Relaxed structures: Cd7Se3Te4

In Cd7Se3Te4, one Te atom in 12 (site 1 of 4) was replaced by S, As or Br. All runs used one cell of 42 atoms, in which the atoms and the lattice relaxed.

Cd7Se3Te4 (R3m), relaxed in r2SCAN+D4:
{"group": "R3m", "cell": {"a": 4.491, "c": 76.956}, "sites": [["Cd", "3a", 0, 0, 0.1428], ["Cd", "3a", 0, 0, 0.2874], ["Cd", "3a", 0, 0, 0.4319], ["Cd", "3a", 0, 0, 0.5707], ["Cd", "3a", 0, 0, 0.7153], ["Cd", "3a", 0, 0, 0.8538], ["Cd", "3a", 0, 0, 0.9983], ["Se", "3a", 0, 0, 0.1772], ["Se", "3a", 0, 0, 0.3218], ["Se", "3a", 0, 0, 0.4663], ["Te", "3a", 0, 0, 0.0351], ["Te", "3a", 0, 0, 0.6072], ["Te", "3a", 0, 0, 0.7518], ["Te", "3a", 0, 0, 0.8905]]}

S substituting for Te (site 1 of 4) in Cd7Se3Te4 (R3m), 1 in 12, relaxed in r2SCAN:
42
Lattice="0.0001 7.7715 0 6.7304 3.8858 0.0001 -2.2437 -1.2954 -25.6209" pbc="T T T"
Cd 0 2.59 -25.538
Cd 4.487 2.59 -25.538
Se 2.243 3.918 -24.816
Se 0.028 7.755 -24.816
Se 4.459 7.755 -24.815
Cd 2.243 3.913 -22.162
Cd 0.024 7.758 -22.162
Cd 4.463 7.758 -22.162
Te 2.243 1.314 -21.104
Te -0.016 5.171 -21.104
Te 4.503 5.171 -21.104
Cd 2.243 1.298 -18.281
Cd -0.002 5.18 -18.281
Cd 4.489 5.179 -18.281
Te -0.001 2.591 -17.218
Te 4.487 2.59 -17.218
Te 2.244 6.477 -17.227
Cd -0.002 2.592 -14.382
Cd 2.246 6.478 -14.389
Cd 4.487 10.359 -14.382
Se 2.243 3.887 -13.604
Se 0.001 7.771 -13.604
Se 4.486 7.771 -13.591
Cd 2.243 3.887 -10.943
Cd 0.001 7.771 -10.943
Cd 4.486 7.771 -10.926
Se 2.238 1.299 -10.162
Se 0.005 5.184 -10.162
Se 4.487 5.175 -10.162
Cd 2.236 1.299 -7.509
Cd 0.007 5.185 -7.509
Cd 4.487 5.173 -7.509
Te -0.017 2.6 -6.449
Te 2.26 6.486 -6.45
Te 4.487 10.343 -6.449
Cd -0.171 2.689 -3.617
Cd 2.414 6.575 -3.618
Cd 4.487 10.165 -3.617
Te 0 0 -2.735
Te 2.243 3.886 -2.735
S 4.487 7.771 -2.692
Cd 4.487 7.772 -0.095

S substituting for Te (site 1 of 4) in Cd7Se3Te4 (R3m), 1 in 12, relaxed in PBEsol:
42
Lattice="0.0001 7.6979 0 6.6667 3.849 0.0001 -2.2225 -1.2831 -25.3725" pbc="T T T"
Cd 0 2.566 -25.293
Cd 4.444 2.566 -25.293
Se 2.222 3.879 -24.576
Se 0.026 7.682 -24.576
Se 4.417 7.682 -24.575
Cd 2.222 3.877 -21.946
Cd 0.024 7.684 -21.946
Cd 4.42 7.684 -21.946
Te 2.222 1.303 -20.898
Te -0.017 5.122 -20.898
Te 4.462 5.122 -20.898
Cd 2.222 1.287 -18.106
Cd -0.002 5.131 -18.106
Cd 4.447 5.13 -18.106
Te 0 2.566 -17.054
Te 2.223 6.415 -17.063
Te 4.445 10.263 -17.054
Cd 2.225 6.416 -14.254
Cd -0.003 2.567 -14.246
Cd 4.444 10.261 -14.246
Se 2.222 3.85 -13.476
Se 0.001 7.697 -13.476
Se 4.443 7.697 -13.462
Cd 2.222 3.85 -10.836
Cd 0.001 7.697 -10.836
Cd 4.444 7.697 -10.818
Se 2.217 1.287 -10.061
Se 0.005 5.135 -10.061
Se 4.445 5.125 -10.061
Cd 2.216 1.287 -7.432
Cd 0.006 5.136 -7.432
Cd 4.445 5.124 -7.432
Te -0.016 2.575 -6.382
Te 2.238 6.424 -6.383
Te 4.444 10.246 -6.382
Cd -0.171 2.664 -3.581
Cd 2.393 6.513 -3.581
Cd 4.444 10.067 -3.581
Te 0 0 -2.712
Te 2.222 3.849 -2.712
S 4.444 7.698 -2.664
Cd 4.445 7.698 -0.092

S substituting for Te (site 1 of 4) in Cd7Se3Te4 (R3m), 1 in 12, relaxed in r2SCAN+D4:
42
Lattice="0.0001 7.7388 0 6.7021 3.8695 0.0001 -2.2343 -1.2899 -25.5148" pbc="T T T"
Cd 0 2.58 -25.431
Cd 4.468 2.579 -25.431
Se 2.234 3.902 -24.716
Se 0.028 7.722 -24.716
Se 4.439 7.722 -24.715
Cd 2.234 3.898 -22.073
Cd 0.025 7.725 -22.073
Cd 4.443 7.725 -22.072
Te 2.234 1.31 -21.016
Te -0.017 5.149 -21.016
Te 4.485 5.149 -21.016
Cd 2.233 1.293 -18.206
Cd -0.002 5.158 -18.206
Cd 4.471 5.157 -18.206
Te 2.235 6.449 -17.154
Te -0.001 2.58 -17.144
Te 4.468 10.318 -17.144
Cd -0.003 2.581 -14.319
Cd 2.237 6.45 -14.328
Cd 4.468 10.315 -14.319
Se 2.234 3.871 -13.548
Se 0.001 7.738 -13.548
Se 4.467 7.738 -13.534
Cd 2.234 3.87 -10.897
Cd 0.001 7.738 -10.897
Cd 4.467 7.738 -10.878
Se 2.229 1.293 -10.122
Se 0.005 5.162 -10.122
Se 4.469 5.153 -10.122
Cd 2.226 1.294 -7.48
Cd 0.007 5.163 -7.48
Cd 4.468 5.15 -7.48
Te -0.017 2.589 -6.421
Te 2.251 6.459 -6.422
Te 4.468 10.299 -6.421
Cd -0.17 2.678 -3.602
Cd 2.404 6.547 -3.602
Cd 4.468 10.122 -3.602
Te 0 0 -2.724
Te 2.234 3.869 -2.724
S 4.468 7.739 -2.68
Cd 4.468 7.739 -0.094

As substituting for Te (site 1 of 4) in Cd7Se3Te4 (R3m), 1 in 12, spin-polarized, relaxed in r2SCAN:
42
Lattice="-0.0061 7.7651 -0.0007 6.7156 3.8772 -0.0014 -2.2345 -1.2901 -25.7865" pbc="T T T"
Cd -0.001 2.59 -25.706
Cd 4.472 10.35 -25.707
Se 2.239 3.891 -24.928
Se 0.004 7.762 -24.928
Se 4.465 7.757 -24.928
Cd 2.238 3.887 -22.302
Cd 0 7.763 -22.302
Cd 4.468 7.759 -22.302
Te 2.242 1.298 -21.204
Te -0.004 5.177 -21.205
Te 4.482 5.173 -21.204
Cd 2.239 1.293 -18.391
Cd -0.004 5.177 -18.392
Cd 4.476 5.173 -18.392
Te 0.001 2.59 -17.312
Te 4.48 2.586 -17.313
Te 2.237 6.471 -17.315
Cd 0 2.589 -14.467
Cd 4.478 2.586 -14.468
Cd 2.236 6.47 -14.469
Se 0.003 0.001 -13.69
Se 2.239 3.883 -13.69
Se 4.476 7.763 -13.691
Cd 2.239 3.884 -11.02
Cd -0.002 7.766 -11.02
Cd 4.477 7.764 -11.02
Se 2.243 1.296 -10.253
Se 4.48 5.176 -10.254
Se 0.002 5.18 -10.248
Cd -0.015 5.171 -7.586
Cd 4.48 5.188 -7.594
Cd 2.248 9.054 -7.594
Te 0.01 2.587 -6.523
Te 4.482 2.596 -6.524
Te 2.238 6.471 -6.528
Cd -0.175 2.675 -3.672
Cd 2.402 6.566 -3.68
Cd 4.46 10.156 -3.673
Te 2.234 3.888 -2.756
Te -0.001 7.759 -2.756
As 4.48 7.766 -2.694
Cd 4.468 7.759 -0.092

As substituting for Te (site 1 of 4) in Cd7Se3Te4 (R3m), 1 in 12, spin-polarized, relaxed in PBEsol:
42
Lattice="0.0003 7.6873 -0.0005 6.6578 3.8439 -0.001 -2.2166 -1.2797 -25.5362" pbc="T T T"
Cd 0.003 2.564 -25.464
Cd 4.442 2.564 -25.464
Se 2.222 3.856 -24.69
Se 0.012 7.684 -24.69
Se 4.432 7.684 -24.691
Cd 2.222 3.85 -22.088
Cd 0.007 7.687 -22.088
Cd 4.438 7.687 -22.089
Te 2.222 1.286 -20.998
Te 0.001 5.125 -20.998
Te 4.444 5.125 -20.998
Cd 2.222 1.283 -18.216
Cd 0.002 5.126 -18.216
Cd 4.441 5.126 -18.216
Te 0.002 2.564 -17.147
Te 4.441 2.564 -17.147
Te 2.222 6.407 -17.148
Cd 0.001 2.563 -14.329
Cd 4.439 2.563 -14.33
Cd 2.22 6.406 -14.33
Se 0.001 0 -13.559
Se 2.22 3.844 -13.559
Se 4.439 7.688 -13.56
Cd 0.001 0 -10.908
Cd 2.22 3.844 -10.909
Cd 4.439 7.688 -10.91
Se 2.219 1.282 -10.148
Se 0.001 5.125 -10.147
Se 4.439 5.125 -10.148
Cd -0.013 5.117 -7.51
Cd 4.439 5.141 -7.511
Cd 2.233 8.961 -7.511
Te 0.008 2.559 -6.453
Te 4.439 2.571 -6.453
Te 2.214 6.403 -6.453
Cd -0.16 2.654 -3.634
Cd 2.38 6.499 -3.635
Cd 4.438 10.065 -3.635
Te 2.22 3.845 -2.733
Te 0.001 7.687 -2.733
As 4.44 7.688 -2.671
Cd 4.439 7.687 -0.091

As substituting for Te (site 1 of 4) in Cd7Se3Te4 (R3m), 1 in 12, spin-polarized, relaxed in r2SCAN+D4:
42
Lattice="-0.002 7.7296 -0.0004 6.6911 3.8631 -0.0008 -2.2281 -1.2864 -25.6853" pbc="T T T"
Cd -0.001 2.577 -25.607
Cd 4.46 2.575 -25.607
Se 2.23 3.875 -24.833
Se 0.007 7.724 -24.833
Se 4.45 7.723 -24.833
Cd 2.229 3.87 -22.216
Cd 0.002 7.726 -22.216
Cd 4.453 7.725 -22.216
Te 2.231 1.292 -21.119
Te -0.004 5.151 -21.12
Te 4.463 5.15 -21.12
Cd 2.23 1.288 -18.319
Cd -0.002 5.152 -18.32
Cd 4.46 5.151 -18.32
Te 0 2.577 -17.241
Te 4.461 2.576 -17.241
Te 2.229 6.441 -17.243
Cd 0.001 2.578 -14.407
Cd 4.463 2.577 -14.408
Cd 2.231 6.442 -14.409
Se 0.003 0.001 -13.635
Se 2.232 3.866 -13.635
Se 4.462 7.73 -13.636
Cd 0.004 0.002 -10.974
Cd 2.234 3.867 -10.974
Cd 4.464 7.731 -10.975
Se 2.235 1.291 -10.214
Se 0.004 5.156 -10.212
Se 4.465 5.154 -10.214
Cd -0.011 5.147 -7.561
Cd 4.464 5.169 -7.564
Cd 2.245 9.013 -7.564
Te 0.01 2.575 -6.497
Te 4.465 2.586 -6.497
Te 2.228 6.44 -6.499
Cd -0.17 2.67 -3.66
Cd 2.395 6.536 -3.663
Cd 4.455 10.111 -3.66
Te 2.228 3.866 -2.747
Te -0.001 7.728 -2.747
As 4.46 7.729 -2.68
Cd 4.456 7.726 -0.088

Br substituting for Te (site 1 of 4) in Cd7Se3Te4 (R3m), 1 in 12, relaxed in r2SCAN:
42
Lattice="0.0017 7.8272 0.0005 6.7812 3.9151 0.001 -2.2632 -1.3067 -25.7985" pbc="T T T"
Cd 0 2.609 -25.58
Cd 4.521 2.61 -25.579
Cd 2.262 6.523 -25.439
Se -0.002 0 -24.913
Se 2.26 3.913 -24.913
Se 4.522 7.828 -24.912
Cd -0.002 0.001 -22.228
Cd 2.261 3.912 -22.228
Cd 4.524 7.829 -22.226
Te 2.26 1.304 -21.208
Te 0.001 5.218 -21.208
Te 4.52 5.219 -21.207
Cd 2.259 1.305 -18.36
Cd 0 5.218 -18.36
Cd 4.521 5.218 -18.36
Te -0.002 2.608 -17.336
Te 4.519 2.609 -17.335
Te 2.26 6.522 -17.336
Cd -0.003 2.609 -14.478
Cd 2.261 6.523 -14.478
Cd 4.52 10.435 -14.477
Se -0.003 -0.002 -13.734
Se 2.258 3.913 -13.734
Se 4.519 7.827 -13.725
Cd -0.002 -0.001 -11.08
Cd 2.259 3.913 -11.079
Cd 4.52 7.827 -11.067
Se 2.254 1.305 -10.299
Se 0.002 5.218 -10.298
Se 4.519 5.214 -10.298
Cd 2.231 1.32 -7.671
Cd 0.027 5.233 -7.671
Cd 4.519 5.186 -7.67
Te -0.03 2.624 -6.596
Te 2.287 6.538 -6.595
Te 4.52 10.404 -6.595
Cd 0.063 2.571 -3.805
Cd 4.519 2.683 -3.804
Cd 2.197 6.486 -3.803
Br 4.52 7.827 -2.751
Te -0.002 -0.001 -2.675
Te 2.259 3.913 -2.675

Br substituting for Te (site 1 of 4) in Cd7Se3Te4 (R3m), 1 in 12, relaxed in PBEsol:
42
Lattice="0.0012 7.7557 0.0003 6.7185 3.8789 0.0007 -2.2413 -1.294 -25.5" pbc="T T T"
Cd -0.001 2.584 -25.301
Cd 4.477 2.585 -25.301
Cd 2.239 6.463 -25.156
Se -0.004 0 -24.633
Se 2.238 3.875 -24.632
Se 4.48 7.756 -24.632
Cd -0.002 0 -21.97
Cd 2.239 3.877 -21.969
Cd 4.479 7.756 -21.968
Te 2.238 1.292 -20.963
Te -0.001 5.17 -20.963
Te 4.478 5.17 -20.963
Cd 2.238 1.293 -18.145
Cd 0 5.17 -18.145
Cd 4.479 5.17 -18.145
Te -0.002 2.585 -17.135
Te 4.478 2.584 -17.135
Te 2.239 6.463 -17.136
Cd -0.002 2.586 -14.303
Cd 2.241 6.464 -14.303
Cd 4.479 10.339 -14.302
Se -0.001 -0.001 -13.582
Se 2.239 3.878 -13.582
Se 4.478 7.756 -13.57
Cd 0 0 -10.943
Cd 2.24 3.878 -10.943
Cd 4.479 7.756 -10.927
Se 2.235 1.295 -10.182
Se 0.004 5.172 -10.181
Se 4.479 5.166 -10.181
Cd 2.211 1.309 -7.578
Cd 4.479 5.138 -7.578
Cd 0.029 5.187 -7.578
Te -0.029 2.602 -6.517
Te 2.269 6.48 -6.516
Te 4.479 10.308 -6.517
Cd 0.05 2.555 -3.754
Cd 4.478 2.644 -3.754
Cd 2.19 6.434 -3.753
Te -0.001 -0.001 -2.653
Te 2.238 3.877 -2.652
Br 4.478 7.756 -2.712

Br substituting for Te (site 1 of 4) in Cd7Se3Te4 (R3m), 1 in 12, relaxed in r2SCAN+D4:
42
Lattice="0.0009 7.7962 0.0001 6.7531 3.8989 0.0002 -2.2516 -1.2999 -25.6687" pbc="T T T"
Cd 0.001 2.599 -25.451
Cd 4.503 2.6 -25.45
Cd 2.253 6.498 -25.328
Se 0.001 0 -24.796
Se 2.252 3.899 -24.796
Se 4.503 7.797 -24.795
Cd 0 0.001 -22.121
Cd 2.252 3.898 -22.121
Cd 4.504 7.798 -22.12
Te 2.251 1.3 -21.104
Te 0.001 5.198 -21.104
Te 4.503 5.198 -21.104
Cd 2.251 1.3 -18.27
Cd 0.001 5.198 -18.27
Cd 4.503 5.197 -18.27
Te 0 2.599 -17.248
Te 4.502 2.599 -17.248
Te 2.252 6.497 -17.249
Cd -0.002 2.599 -14.401
Cd 2.253 6.498 -14.402
Cd 4.502 10.393 -14.401
Se -0.001 -0.001 -13.668
Se 2.25 3.898 -13.668
Se 4.502 7.796 -13.657
Cd -0.001 -0.001 -11.021
Cd 2.251 3.898 -11.021
Cd 4.502 7.796 -11.007
Se 2.246 1.301 -10.25
Se 0.003 5.199 -10.25
Se 4.501 5.193 -10.25
Cd 2.22 1.316 -7.632
Cd 0.03 5.214 -7.632
Cd 4.502 5.163 -7.632
Te -0.031 2.615 -6.559
Te 2.28 6.514 -6.559
Te 4.502 10.36 -6.559
Cd 0.057 2.565 -3.778
Cd 4.501 2.665 -3.778
Cd 2.194 6.464 -3.778
Te -0.001 -0.001 -2.66
Te 2.25 3.898 -2.66
Br 4.502 7.796 -2.722
